Relaxed structures from a DFT study of C on O's site in Y3Al5O12 (Ia-3d)

They can include metastable forms and reference structures, such as a clean host or a free molecule. Learned potentials proposed many of the starting structures, and made any amorphous part.

A periodic cell (Al20CO47Y12, charge +3, net moment 1 μB), relaxed in HSE06:
80
Lattice="6.0052 6.0052 -6.0052 6.0052 6.0052 6.0052 6.0052 -6.0052 -6.0052" pbc="T T T"
O 11.595 0.586 -10.309
Al 10.477 -0.022 -9.099
Al 9.027 2.963 -9
O 13.234 2.286 -8.598
O 9.367 1.167 -8.422
Al 12.027 2.945 -7.485
O 8.393 3.351 -7.225
O 7.801 -0.369 -6.602
O 6.607 -4.226 -6.391
O 12.652 4.178 -6.35
O 11.358 1.764 -6.303
Al 11.786 -0.067 -6.207
Al 8.981 -1.497 -5.956
Al 6.032 -0.043 -6.012
Y 8.93 1.518 -5.974
Al 9.002 4.507 -6.045
Y 15.002 4.549 -6.035
O 6.587 1.784 -5.652
O 7.776 5.645 -5.491
O 13.796 6.355 -5.394
O 10.217 -0.343 -5.342
O 8.381 -2.649 -4.775
O 9.545 3.421 -4.757
O 14.295 2.29 -4.698
Y 6.013 -3.021 -4.51
Al 5.985 3.015 -4.542
Y 11.789 3.22 -4.496
O 6.375 -0.632 -4.215
O 11.603 5.436 -4.197
O 15.349 4.722 -3.669
O 8.617 1.208 -3.6
O 9.355 7.201 -3.629
O 4.759 2.417 -3.41
O 7.2 3.602 -3.398
O 13.225 8.418 -3.404
Y 7.489 5.938 -3.266
Y 4.561 -0.058 -2.962
Al 7.487 -0.009 -3.008
Y 10.411 -0.05 -2.966
Al 8.955 2.989 -2.971
Al 10.477 6.025 -2.956
Y 13.496 6.008 -2.999
Al 8.98 8.977 -3.017
Al 3.025 3.017 -2.868
O 10.778 2.367 -2.663
O 13.21 3.574 -2.678
O 4.818 -2.45 -2.618
O 8.617 -1.229 -2.393
O 2.744 1.222 -2.269
O 9.288 4.867 -2.296
O 5.685 5.434 -1.897
O 6.381 0.607 -1.785
O 11.638 6.623 -1.779
Y 6.017 2.969 -1.529
Al 12.007 2.974 -1.516
Y 12.045 8.997 -1.54
O 8.373 2.646 -1.193
O 3.648 3.433 -1.172
O 9.612 8.659 -1.201
O 10.171 0.35 -0.656
O 4.253 -0.401 -0.589
O 11.408 4.186 -0.381
Al 11.984 0.03 -0.076
Al 6.014 0.024 -0.002
Y 3.055 1.511 0.015
Al 8.984 1.495 0
Al 9.244 7.489 -0.041
Y 9.026 4.439 0.073
O 7.642 6.564 0.066
O 5.415 1.805 0.348
O 11.412 10.233 0.294
O 6.53 4.302 0.359
O 10.263 6.29 0.588
O 9.616 2.621 1.204
C 7.467 7.139 1.351
Al 5.984 3.025 1.491
O 8.692 4.765 2.434
O 4.763 3.6 2.64
Al 7.66 6.026 3.077
O 6.34 5.492 4.064

A periodic cell (Al20CO47Y12, charge +2), relaxed in HSE06:
80
Lattice="6.0052 6.0052 -6.0052 6.0052 6.0052 6.0052 6.0052 -6.0052 -6.0052" pbc="T T T"
O 11.65 0.588 -10.274
Al 10.492 0.01 -9.091
Al 9.084 2.954 -8.962
O 13.241 2.304 -8.587
O 9.413 1.191 -8.359
Al 12.059 3.037 -7.498
O 8.408 3.369 -7.188
O 7.731 -0.341 -6.623
O 6.625 -4.223 -6.392
O 12.638 4.277 -6.39
Al 11.559 0.195 -6.254
O 11.329 1.931 -6.315
Al 8.891 -1.51 -6.022
Al 9.031 4.532 -6.023
Y 15.002 4.511 -6.004
Y 8.848 1.564 -5.919
O 6.584 1.808 -5.613
O 7.787 5.649 -5.454
O 10.071 -0.331 -5.43
O 13.81 6.386 -5.398
O 8.37 -2.653 -4.785
O 14.334 2.663 -4.76
O 9.585 3.444 -4.745
Y 6.026 -3.026 -4.492
Al 5.98 3.041 -4.506
Y 11.941 3.252 -4.498
O 6.391 -0.604 -4.211
O 11.64 5.471 -4.213
O 8.639 1.232 -3.58
O 15.366 4.799 -3.637
O 9.364 7.205 -3.648
O 4.788 2.442 -3.353
O 7.207 3.629 -3.37
O 13.247 8.382 -3.31
Y 7.519 5.957 -3.168
Y 10.463 -0.057 -3.002
Y 4.555 0.001 -2.98
Al 7.507 0.008 -2.995
Al 9.006 3.015 -2.977
Al 14.981 3.014 -3.006
Al 10.498 6.038 -2.975
Y 13.521 6.037 -2.967
Al 8.992 8.967 -2.989
O 10.851 2.34 -2.703
O 4.865 -2.428 -2.632
O 13.197 3.655 -2.636
O 2.623 1.191 -2.466
O 8.642 -1.222 -2.409
O 9.363 4.829 -2.347
O 6.396 0.66 -1.79
O 5.64 5.43 -1.837
O 11.624 6.636 -1.771
Y 6.001 3.017 -1.523
Al 12.017 2.977 -1.515
Y 11.994 8.988 -1.486
O 8.41 2.67 -1.192
O 3.573 3.392 -1.218
O 9.564 8.59 -1.177
O 10.215 0.359 -0.668
O 4.242 -0.324 -0.595
O 11.409 4.189 -0.363
O 7.728 6.3 -0.155
Al 12.007 0.017 -0.072
Al 6.038 0.071 -0.013
Y 2.993 1.519 -0.036
Al 9.018 1.491 -0.013
Al 11.996 6.005 0.008
Y 9.147 4.454 0.059
Al 9.03 7.525 0.124
O 5.461 1.88 0.347
O 11.411 10.239 0.323
O 6.765 4.311 0.618
O 10.25 6.378 0.643
C 6.873 5.773 1.037
O 9.66 2.573 1.222
Al 6.031 2.976 1.582
O 8.837 4.687 2.479
O 4.775 3.587 2.654
Al 7.633 5.865 2.93
O 6.369 5.438 4.085

A periodic cell (Al20CO47Y12, charge +1, net moment 1 μB), relaxed in HSE06:
80
Lattice="6.0052 6.0052 -6.0052 6.0052 6.0052 6.0052 6.0052 -6.0052 -6.0052" pbc="T T T"
O 11.628 0.589 -10.247
Al 10.483 -0.039 -9.062
O 13.237 2.421 -8.658
O 9.362 1.181 -8.454
Al 12.038 3.038 -7.528
O 8.406 3.362 -7.222
O 7.821 -0.356 -6.603
O 6.615 -4.217 -6.378
O 11.334 1.856 -6.442
O 12.69 4.231 -6.37
Al 12.014 0.07 -6.106
Al 6.015 -5.99 -6.012
Y 9.003 1.513 -6.023
Al 9.008 4.51 -6.024
Y 15.05 4.581 -6.048
Al 9.036 -1.46 -5.95
O 6.59 1.793 -5.637
O 10.271 -0.318 -5.353
O 7.809 5.652 -5.425
O 13.816 6.391 -5.4
O 8.426 -2.615 -4.772
O 9.571 3.377 -4.794
O 13.924 2.001 -4.742
Y 6.016 -2.997 -4.521
Al 5.972 3.006 -4.513
Y 11.837 3.158 -4.545
O 6.388 -0.594 -4.225
O 11.643 5.439 -4.218
O 15.337 4.708 -3.667
O 8.656 1.218 -3.618
O 9.375 7.228 -3.571
O 4.721 2.422 -3.402
O 7.188 3.594 -3.371
O 13.23 8.416 -3.37
Y 7.499 5.973 -3.052
Al 3.026 -3.008 -3.007
Al 8.999 -2.989 -2.992
Y 4.543 -0.014 -3.005
Al 7.523 0.017 -3.015
Y 10.53 0.018 -3.023
Al 8.984 2.995 -3.002
Al 10.505 6.011 -2.987
Y 13.504 6.014 -3.004
Al 3.007 2.997 -2.823
O 4.821 -2.387 -2.659
O 10.8 2.369 -2.658
O 13.233 3.587 -2.668
O 8.684 -1.175 -2.402
O 9.397 4.761 -2.437
O 2.756 1.218 -2.218
O 6.388 0.623 -1.801
O 5.598 5.393 -1.825
O 11.647 6.62 -1.788
Y 6.007 3.032 -1.494
Al 12.02 2.982 -1.523
Y 12.033 9.005 -1.498
O 8.393 2.645 -1.216
O 3.642 3.42 -1.152
O 9.549 8.675 -1.114
O 7.81 6.286 -0.804
O 4.264 -0.399 -0.575
O 10.211 0.379 -0.625
O 11.426 4.209 -0.391
Al 8.957 7.394 -0.094
Al 6.033 0.033 -0.013
Al 9.01 1.524 -0.005
Y 9.005 4.483 0.002
Al 12.014 6.001 -0.008
Y 3.061 1.509 0.066
O 5.419 1.81 0.367
O 6.6 4.253 0.377
O 11.403 10.236 0.351
O 10.2 6.349 0.576
O 9.623 2.647 1.202
Al 6.014 3.027 1.51
C 6.928 6.924 1.613
O 8.698 4.784 2.468
O 4.793 3.601 2.667
Al 7.634 6.007 3.169
O 6.359 5.401 4.207

A periodic cell (Al20CO47Y12), relaxed in HSE06:
80
Lattice="6.0052 6.0052 -6.0052 6.0052 6.0052 6.0052 6.0052 -6.0052 -6.0052" pbc="T T T"
O 11.628 0.581 -10.243
Al 10.484 -0.057 -9.057
Al 9.031 2.984 -9.016
O 13.239 2.43 -8.662
O 9.361 1.169 -8.463
Al 12.037 3.035 -7.526
O 8.414 3.345 -7.222
O 7.821 -0.355 -6.6
O 11.325 1.845 -6.469
O 6.607 -4.22 -6.378
O 12.684 4.226 -6.371
Al 12.051 0.072 -6.057
Y 15.042 4.567 -6.062
Al 9.037 -1.474 -5.971
Al 6.005 -0.003 -6.005
Y 9.021 1.503 -6.02
Al 9.008 4.501 -6.024
O 6.59 1.79 -5.638
O 10.269 -0.339 -5.365
O 7.81 5.646 -5.42
O 13.815 6.388 -5.409
O 8.426 -2.623 -4.786
O 9.565 3.373 -4.792
O 13.979 2.099 -4.683
Y 6.018 -2.999 -4.519
Al 5.968 2.997 -4.514
Y 11.863 3.098 -4.52
C 12.745 0.926 -4.312
O 6.398 -0.596 -4.219
O 11.643 5.461 -4.211
O 15.334 4.702 -3.678
O 8.664 1.224 -3.62
O 9.372 7.234 -3.578
O 4.718 2.403 -3.412
O 7.179 3.593 -3.373
O 13.23 8.404 -3.373
Al 9.011 -2.98 -2.996
Y 4.542 -0.025 -3
Al 7.545 0.01 -3.013
Y 10.614 0.106 -3.05
Al 8.975 3.01 -2.995
Y 7.497 5.989 -3.035
Al 10.499 6.018 -2.985
Y 13.5 5.996 -3.001
Al 2.959 2.952 -2.89
O 4.824 -2.396 -2.664
O 10.736 2.438 -2.598
O 13.219 3.617 -2.633
O 8.704 -1.178 -2.406
O 9.372 4.785 -2.431
O 2.746 1.185 -2.232
O 6.393 0.609 -1.803
O 5.604 5.385 -1.818
O 11.644 6.613 -1.78
Y 5.988 3.028 -1.502
Al 12.006 2.993 -1.511
Y 12.029 9.009 -1.502
O 8.371 2.648 -1.211
O 3.618 3.4 -1.185
O 9.548 8.655 -1.106
O 7.812 6.308 -0.797
O 4.26 -0.407 -0.579
O 10.219 0.378 -0.627
O 11.424 4.216 -0.368
Al 0.012 0.003 -0.009
Al 6.029 0.018 -0.007
Y 3.05 1.501 0.045
Al 9.01 1.52 -0.017
Y 8.981 4.492 0.016
Al 8.932 7.409 -0.028
O 5.405 1.8 0.356
O 6.608 4.212 0.354
O 11.4 10.229 0.356
O 10.195 6.345 0.594
O 9.625 2.638 1.195
Al 6.014 3.01 1.503
O 8.707 4.76 2.463
O 4.803 3.582 2.661
Al 7.609 6 3.105
O 6.383 5.369 4.222

A periodic cell (Al20CO47Y12, charge -1, net moment 1 μB), relaxed in HSE06:
80
Lattice="6.0052 6.0052 -6.0052 6.0052 6.0052 6.0052 6.0052 -6.0052 -6.0052" pbc="T T T"
O 11.652 0.608 -10.22
Al 10.508 -0.004 -9.017
Al 9.024 2.996 -9.011
O 13.238 2.416 -8.659
O 9.364 1.205 -8.436
Al 12.024 3.025 -7.529
O 8.426 3.351 -7.214
O 7.787 -0.363 -6.631
O 11.336 1.819 -6.476
O 6.618 -4.226 -6.381
O 12.639 4.216 -6.379
Al 8.985 -1.512 -6.031
Al 11.986 0.012 -6.03
Y 9.03 1.491 -6.004
Al 9.015 4.494 -6.005
Y 15.023 4.5 -6.013
Al 6.014 5.991 -5.991
Al 12.025 6 -6.005
O 6.606 1.788 -5.646
O 10.191 -0.389 -5.447
O 7.816 5.638 -5.389
O 13.814 6.372 -5.408
O 8.404 -2.644 -4.809
O 14.438 2.637 -4.793
O 9.603 3.368 -4.788
Y 6.019 -3.003 -4.52
Al 6.008 2.99 -4.503
Y 11.969 2.996 -4.51
O 6.399 -0.596 -4.224
C 12.409 0.701 -4.227
O 11.647 5.445 -4.212
O 8.66 1.215 -3.62
O 15.38 4.787 -3.609
O 9.377 7.226 -3.606
O 4.8 2.385 -3.373
O 7.217 3.6 -3.371
O 13.226 8.409 -3.371
Y 4.527 -0.014 -3.007
Al 7.541 -0.001 -3.009
Y 10.594 0.042 -3.028
Al 9.004 3.009 -2.996
Y 7.51 6.016 -2.998
Al 10.505 6.015 -2.998
Y 13.512 5.997 -3.008
O 4.82 -2.391 -2.672
O 10.747 2.462 -2.59
O 13.23 3.61 -2.639
O 8.669 -1.21 -2.403
O 9.361 4.809 -2.4
O 2.712 1.185 -2.333
O 6.392 0.592 -1.797
O 5.64 5.391 -1.81
O 11.643 6.607 -1.789
Y 6.009 2.989 -1.511
Al 12.018 2.995 -1.512
Y 12.015 9.012 -1.502
O 8.395 2.633 -1.213
O 3.607 3.364 -1.222
O 9.619 8.64 -1.21
O 7.813 6.376 -0.671
O 4.237 -0.392 -0.596
O 10.236 0.363 -0.595
O 11.424 4.211 -0.363
Y 3.029 1.493 -0.002
Al 9.02 1.501 -0.012
Y 8.979 4.506 0.015
Al 12.011 6.001 -0.007
Al 9.001 7.499 -0.002
O 6.631 4.169 0.307
O 5.404 1.787 0.357
O 11.398 10.21 0.39
O 10.214 6.357 0.601
O 9.619 2.636 1.199
Al 6.019 3.011 1.489
O 8.687 4.771 2.44
O 4.805 3.595 2.629
Al 3.017 3.015 2.996
Al 9.006 8.987 3.003
Al 7.539 5.979 3.086
O 6.403 5.327 4.292

A periodic cell (Al20CO47Y12, charge -2), relaxed in HSE06:
80
Lattice="6.0052 6.0052 -6.0052 6.0052 6.0052 6.0052 6.0052 -6.0052 -6.0052" pbc="T T T"
O 11.651 0.613 -10.214
Al 10.512 0.009 -9.001
O 13.221 2.416 -8.666
O 9.354 1.215 -8.443
Al 12.013 3.032 -7.53
O 8.424 3.346 -7.209
O 7.764 -0.363 -6.638
O 11.308 1.815 -6.516
O 6.613 -4.218 -6.375
O 12.637 4.207 -6.375
Al 8.96 -1.518 -6.044
Al 11.99 0.033 -5.989
Y 9.043 1.483 -5.995
Al 9.013 4.487 -5.998
Y 15.017 4.508 -6.026
Al 6.015 5.991 -5.994
Al 12.018 5.989 -5.994
O 6.592 1.792 -5.647
O 10.161 -0.406 -5.485
O 7.815 5.635 -5.381
O 13.809 6.378 -5.41
O 8.384 -2.649 -4.817
O 14.512 2.702 -4.794
O 9.597 3.358 -4.788
Y 6.009 -3.002 -4.519
Y 12.027 2.878 -4.5
Al 6.005 2.992 -4.498
O 6.386 -0.589 -4.225
C 12.361 0.697 -4.231
O 11.648 5.47 -4.211
O 8.641 1.217 -3.618
O 15.383 4.805 -3.584
O 9.367 7.227 -3.612
O 4.811 2.385 -3.359
O 7.217 3.602 -3.37
O 13.217 8.415 -3.371
Al 3.007 -3 -3.001
Al 9.009 -2.993 -3.004
Y 4.509 -0.013 -3.001
Al 7.532 -0.005 -3.006
Y 10.605 0.047 -3.026
Al 3.009 2.99 -3
Al 9.013 3.009 -3.001
Y 7.508 6.013 -2.991
Al 10.5 6.018 -3.002
Y 13.503 5.991 -3.01
O 4.814 -2.378 -2.675
O 10.74 2.473 -2.571
O 13.238 3.611 -2.622
O 8.625 -1.236 -2.398
O 9.364 4.805 -2.411
O 2.717 1.189 -2.326
O 6.384 0.586 -1.789
O 5.642 5.387 -1.805
O 11.63 6.611 -1.785
Y 6.011 2.995 -1.506
Al 12.012 3.003 -1.509
Y 12.014 9.029 -1.501
O 8.39 2.635 -1.212
O 3.602 3.357 -1.221
O 9.606 8.635 -1.21
O 7.834 6.374 -0.735
O 4.231 -0.395 -0.59
O 10.237 0.37 -0.572
O 11.416 4.218 -0.357
Y 3.02 1.487 -0.008
Al 9.017 1.506 -0.01
Y 8.959 4.518 0.018
Al 11.997 6.011 -0.007
Al 8.968 7.502 0.017
O 6.643 4.158 0.303
O 5.394 1.794 0.355
O 11.397 10.213 0.397
O 10.198 6.363 0.612
O 9.612 2.642 1.201
Al 6.009 3.021 1.49
O 8.683 4.771 2.445
O 4.79 3.578 2.633
Al 7.506 6.017 3.025
O 6.423 5.33 4.31

A periodic cell (Al20CO47Y12, charge +4), relaxed in DD-RSH-CAM:
80
Lattice="6.0052 6.0052 -6.0052 6.0052 6.0052 6.0052 6.0052 -6.0052 -6.0052" pbc="T T T"
O 11.669 0.588 -10.22
Al 10.505 0.023 -9.052
Al 9.111 2.946 -8.977
Al 14.94 3.003 -8.941
Al 9.084 -2.72 -8.81
O 13.227 2.362 -8.59
O 9.39 1.2 -8.397
Al 12.076 2.986 -7.435
O 8.427 3.367 -7.228
O 7.791 -0.321 -6.561
O 6.648 -4.23 -6.397
O 12.637 4.249 -6.324
Al 11.896 0.01 -6.199
O 11.532 1.794 -6.204
Al 8.986 4.552 -6.072
Al 6.022 -5.971 -6.002
Al 6.021 0.022 -5.988
Y 8.938 1.549 -5.96
Y 15.027 4.593 -6.035
Al 8.971 -1.447 -5.916
O 6.574 1.817 -5.604
O 7.783 5.661 -5.455
O 10.218 -0.29 -5.381
O 13.8 6.412 -5.417
O 9.56 3.442 -4.803
O 8.384 -2.596 -4.724
Y 6.028 -3.028 -4.47
Al 5.976 3.056 -4.514
Y 11.77 3.338 -4.483
O 6.338 -0.58 -4.187
O 11.614 5.553 -4.239
O 15.349 4.833 -3.655
O 8.617 1.244 -3.574
O 9.327 7.211 -3.566
O 4.732 2.529 -3.351
O 7.203 3.608 -3.369
O 13.212 8.513 -3.354
Y 4.553 -0.087 -2.979
Al 7.474 0.035 -3
Al 8.972 3.012 -3.004
Y 7.505 5.937 -3.037
Al 10.498 6.051 -2.974
Y 13.493 6.105 -2.997
Y 10.394 -0.022 -2.934
O 10.853 2.356 -2.679
O 13.225 3.685 -2.679
O 4.859 -2.453 -2.56
O 8.596 -1.164 -2.357
O 9.432 4.767 -2.423
O 6.353 0.65 -1.79
O 5.581 5.333 -1.812
O 11.636 6.639 -1.779
Y 6.008 2.944 -1.566
Al 12.059 2.986 -1.516
Y 11.994 8.994 -1.46
O 8.372 2.684 -1.179
O 3.571 3.399 -1.106
O 9.465 8.672 -1.084
O 4.192 -0.269 -0.625
O 10.222 0.377 -0.626
O 7.747 6.2 -0.632
O 11.469 4.201 -0.37
Y 9.24 4.442 -0.057
Al 8.954 7.352 -0.124
Al 6.029 0.088 -0.015
Al 9.009 1.521 0
Y 3.004 1.535 0.179
O 11.42 10.268 0.327
O 5.449 1.928 0.353
O 10.212 6.374 0.569
O 6.504 4.641 1.011
O 9.68 2.588 1.204
O 8.118 8.115 1.367
Al 5.896 3.03 1.611
C 7.939 7.198 2.281
O 8.876 4.669 2.372
Al 7.3 5.267 2.505
O 4.673 3.525 2.745
O 8.532 7.442 3.353
O 6.344 5.338 3.944

A periodic cell (Al20CO47Y12, charge +3, net moment 1 μB), relaxed in DD-RSH-CAM:
80
Lattice="6.0052 6.0052 -6.0052 6.0052 6.0052 6.0052 6.0052 -6.0052 -6.0052" pbc="T T T"
O 11.598 0.568 -10.312
Al 10.477 -0.02 -9.103
Al 9.026 2.964 -9.003
O 13.231 2.31 -8.609
O 9.361 1.166 -8.448
Al 12.026 2.942 -7.488
O 8.407 3.346 -7.222
O 7.8 -0.365 -6.584
O 6.586 -4.227 -6.388
O 11.368 1.76 -6.313
O 12.638 4.171 -6.348
Al 11.775 -0.069 -6.218
Al 8.977 -1.498 -5.958
Al 6.03 -0.042 -6.012
Y 8.925 1.518 -5.97
Al 9.004 4.503 -6.046
Y 14.995 4.552 -6.041
O 6.576 1.788 -5.655
O 7.785 5.647 -5.5
O 10.21 -0.341 -5.36
O 13.794 6.355 -5.41
O 8.395 -2.649 -4.776
O 9.539 3.416 -4.763
Y 6.014 -3.022 -4.513
Al 5.986 3.017 -4.544
Y 11.783 3.225 -4.496
O 6.372 -0.617 -4.21
O 11.605 5.442 -4.193
O 15.346 4.725 -3.657
O 8.618 1.204 -3.585
O 9.351 7.199 -3.614
O 4.766 2.438 -3.405
O 7.2 3.591 -3.397
O 13.22 8.439 -3.403
Y 7.486 5.928 -3.28
Y 4.564 -0.066 -2.954
Al 7.486 -0.01 -3.007
Y 10.409 -0.048 -2.955
Al 8.954 2.985 -2.972
Al 10.478 6.028 -2.957
Y 13.498 6.008 -3.002
Al 8.979 8.977 -3.017
Al 3.027 3.018 -2.86
O 10.775 2.389 -2.661
O 13.21 3.56 -2.677
O 4.82 -2.464 -2.623
O 8.619 -1.223 -2.401
O 2.76 1.22 -2.265
O 9.29 4.867 -2.316
O 5.682 5.447 -1.902
O 6.378 0.592 -1.784
O 11.644 6.612 -1.786
Y 6.02 2.961 -1.526
Al 12.009 2.973 -1.517
Y 12.043 8.994 -1.542
O 8.383 2.648 -1.194
O 3.631 3.432 -1.17
O 9.595 8.655 -1.189
O 4.253 -0.401 -0.572
O 10.167 0.347 -0.646
O 11.423 4.185 -0.38
Al 11.984 0.031 -0.075
Al 6.014 0.026 -0.001
Y 3.063 1.514 0.014
Al 8.981 1.495 -0.003
Al 9.234 7.49 -0.029
Y 9.037 4.435 0.071
O 7.644 6.564 0.095
O 5.425 1.807 0.349
O 6.507 4.3 0.35
O 11.427 10.231 0.289
O 10.263 6.289 0.561
O 9.601 2.624 1.197
O 8.3 8.273 1.316
C 7.481 7.139 1.358
Al 5.981 3.029 1.491
O 8.702 4.769 2.45
O 4.763 3.59 2.643
Al 7.677 6.029 3.09
O 6.347 5.512 4.061

A periodic cell (Al20CO47Y12, charge +2), relaxed in DD-RSH-CAM:
80
Lattice="6.0052 6.0052 -6.0052 6.0052 6.0052 6.0052 6.0052 -6.0052 -6.0052" pbc="T T T"
O 11.65 0.573 -10.272
Al 10.493 0.012 -9.088
Al 9.085 2.955 -8.962
O 13.24 2.329 -8.595
O 9.406 1.191 -8.382
Al 12.059 3.041 -7.499
O 8.425 3.369 -7.183
O 7.726 -0.342 -6.612
O 6.61 -4.226 -6.394
O 12.626 4.275 -6.386
Al 11.551 0.206 -6.252
O 11.342 1.936 -6.319
Al 8.889 -1.509 -6.026
Al 9.034 4.534 -6.021
Y 14.999 4.51 -6
Y 8.835 1.566 -5.915
O 6.571 1.812 -5.613
O 10.06 -0.323 -5.456
O 7.79 5.649 -5.463
O 13.815 6.386 -5.417
O 8.384 -2.656 -4.794
O 14.365 2.665 -4.76
O 9.576 3.44 -4.749
Y 6.029 -3.029 -4.497
Al 5.982 3.041 -4.503
Y 11.934 3.266 -4.499
O 6.392 -0.591 -4.205
O 11.642 5.484 -4.209
O 8.64 1.232 -3.572
O 15.364 4.806 -3.62
O 9.362 7.204 -3.631
O 7.207 3.62 -3.368
O 4.793 2.454 -3.349
O 13.24 8.396 -3.306
Y 7.519 5.953 -3.179
Y 10.455 -0.053 -2.992
Y 4.559 -0.002 -2.978
Al 7.51 0.009 -2.995
Al 9.008 3.016 -2.977
Al 14.982 3.015 -3.008
Al 10.499 6.038 -2.974
Y 13.517 6.036 -2.969
Al 8.991 8.967 -2.99
O 10.849 2.359 -2.703
O 4.869 -2.445 -2.636
O 13.193 3.635 -2.639
O 2.627 1.183 -2.481
O 8.644 -1.219 -2.419
O 9.361 4.831 -2.365
O 6.395 0.647 -1.792
O 5.64 5.453 -1.833
O 11.624 6.623 -1.769
Y 6.007 3.01 -1.525
Al 12.014 2.977 -1.514
Y 11.99 8.984 -1.485
O 8.425 2.671 -1.196
O 3.553 3.385 -1.217
O 9.548 8.585 -1.17
O 10.216 0.355 -0.656
O 4.242 -0.32 -0.578
O 11.419 4.186 -0.36
Al 12.006 0.014 -0.069
O 7.736 6.285 -0.127
Al 6.043 0.073 -0.014
Y 2.991 1.514 -0.034
Al 9.02 1.493 -0.017
Al 11.995 6.003 0.013
Y 9.15 4.451 0.052
Al 9.029 7.514 0.129
O 5.48 1.885 0.344
O 11.426 10.233 0.323
O 6.769 4.314 0.622
O 10.251 6.372 0.634
C 6.86 5.765 1.034
O 9.647 2.577 1.215
Al 6.036 2.983 1.578
O 8.839 4.685 2.498
O 4.779 3.574 2.655
Al 7.633 5.858 2.931
O 6.368 5.451 4.083

A periodic cell (Al20CO47Y12, charge +1, net moment 1 μB), relaxed in DD-RSH-CAM:
80
Lattice="6.0052 6.0052 -6.0052 6.0052 6.0052 6.0052 6.0052 -6.0052 -6.0052" pbc="T T T"
O 11.633 0.573 -10.246
Al 10.484 -0.034 -9.063
O 13.236 2.438 -8.665
O 9.361 1.181 -8.47
Al 12.037 3.037 -7.534
O 8.42 3.359 -7.216
O 7.825 -0.352 -6.584
O 11.347 1.853 -6.451
O 6.6 -4.217 -6.375
O 12.669 4.224 -6.37
Al 12.013 0.067 -6.118
Y 15.046 4.579 -6.053
Al 6.014 -5.99 -6.01
Y 9.003 1.514 -6.025
Al 9.012 4.509 -6.022
Al 9.035 -1.46 -5.945
O 6.568 1.797 -5.639
O 10.268 -0.312 -5.369
O 7.813 5.652 -5.441
O 13.814 6.387 -5.413
O 8.438 -2.618 -4.773
O 13.912 1.992 -4.764
O 9.564 3.372 -4.799
Y 6.014 -2.997 -4.522
Al 5.967 3.007 -4.511
Y 11.837 3.158 -4.545
O 6.384 -0.576 -4.22
O 11.651 5.446 -4.211
O 8.659 1.22 -3.605
O 15.334 4.717 -3.65
O 9.374 7.224 -3.558
O 4.723 2.438 -3.392
O 7.188 3.581 -3.373
O 13.227 8.433 -3.366
Y 7.504 5.967 -3.057
Al 3.027 -3.006 -3.007
Al 8.998 -2.989 -2.995
Y 4.547 -0.014 -3.002
Al 7.523 0.022 -3.014
Y 10.525 0.016 -3.016
Al 8.988 2.996 -3.002
Al 10.507 6.01 -2.988
Y 13.508 6.015 -3.002
Al 3.016 3.008 -2.802
O 4.825 -2.399 -2.665
O 10.806 2.382 -2.659
O 13.239 3.569 -2.661
O 9.395 4.763 -2.454
O 8.682 -1.17 -2.413
O 2.76 1.222 -2.225
O 6.383 0.607 -1.803
O 5.597 5.405 -1.828
O 11.652 6.605 -1.792
Y 6.013 3.025 -1.492
Al 12.021 2.982 -1.521
Y 12.033 9.01 -1.498
O 8.41 2.648 -1.214
O 3.635 3.421 -1.141
O 9.527 8.675 -1.113
O 7.81 6.28 -0.806
O 4.261 -0.395 -0.559
O 10.205 0.376 -0.613
O 11.442 4.207 -0.388
Al 8.947 7.393 -0.1
Al 6.031 0.028 -0.012
Al 9.005 1.521 -0.005
Y 9.004 4.48 -0.003
Al 12.011 6.002 -0.008
Y 3.071 1.506 0.071
O 11.415 10.234 0.349
O 5.433 1.807 0.37
O 6.588 4.245 0.371
O 10.189 6.343 0.555
O 9.604 2.651 1.196
Al 6.013 3.027 1.512
C 6.934 6.919 1.611
O 8.707 4.786 2.498
O 4.795 3.588 2.671
Al 7.64 6.012 3.172
O 6.363 5.422 4.206

A periodic cell (Al20CO47Y12), relaxed in DD-RSH-CAM:
80
Lattice="6.0052 6.0052 -6.0052 6.0052 6.0052 6.0052 6.0052 -6.0052 -6.0052" pbc="T T T"
O 11.633 0.568 -10.241
Al 10.485 -0.051 -9.06
Al 9.031 2.988 -9.013
O 13.237 2.448 -8.668
O 9.36 1.17 -8.478
Al 12.035 3.035 -7.53
O 8.43 3.344 -7.215
O 7.824 -0.349 -6.584
O 11.338 1.844 -6.476
O 6.588 -4.219 -6.375
O 12.667 4.227 -6.375
Al 12.046 0.064 -6.076
Y 15.035 4.566 -6.065
Al 9.035 -1.473 -5.971
Y 9.028 1.503 -6.019
Al 9.012 4.499 -6.016
O 6.573 1.793 -5.641
O 10.265 -0.338 -5.376
O 7.813 5.645 -5.433
O 13.814 6.386 -5.425
O 8.441 -2.624 -4.789
O 9.567 3.368 -4.794
O 13.986 2.102 -4.692
Y 6.018 -2.998 -4.521
Al 5.967 2.998 -4.513
Y 11.876 3.091 -4.519
C 12.745 0.909 -4.318
O 6.394 -0.579 -4.218
O 11.649 5.466 -4.208
O 15.333 4.71 -3.666
O 8.666 1.222 -3.601
O 9.372 7.232 -3.568
O 4.722 2.418 -3.406
O 7.181 3.578 -3.372
O 13.228 8.421 -3.371
Al 9.009 -2.981 -3
Y 4.543 -0.024 -3.001
Al 7.542 0.011 -3.013
Y 10.601 0.108 -3.038
Al 8.981 3.011 -2.996
Y 7.501 5.988 -3.034
Al 10.502 6.018 -2.989
Y 13.502 5.996 -2.999
Al 2.963 2.956 -2.881
O 4.826 -2.405 -2.669
O 10.741 2.45 -2.598
O 13.222 3.605 -2.626
O 8.702 -1.176 -2.418
O 9.373 4.787 -2.449
O 2.752 1.19 -2.235
O 6.391 0.593 -1.803
O 5.604 5.39 -1.83
O 11.648 6.599 -1.785
Y 5.99 3.026 -1.504
Al 12.007 2.994 -1.509
Y 12.032 9.011 -1.5
O 8.388 2.65 -1.21
O 3.609 3.399 -1.179
O 9.526 8.655 -1.104
O 7.809 6.3 -0.799
O 4.256 -0.403 -0.563
O 10.212 0.375 -0.611
O 11.44 4.216 -0.365
Al 0.011 0.002 -0.005
Al 6.026 0.017 -0.006
Y 3.052 1.5 0.043
Al 9.008 1.521 -0.014
Y 8.977 4.493 0.017
Al 12.007 6.004 -0.002
Al 8.92 7.405 -0.032
O 6.596 4.202 0.347
O 5.416 1.8 0.355
O 11.41 10.226 0.354
O 10.185 6.341 0.575
O 9.608 2.642 1.195
Al 6.012 3.008 1.502
O 8.713 4.766 2.489
O 4.804 3.567 2.664
Al 7.618 6.002 3.121
O 6.379 5.384 4.224
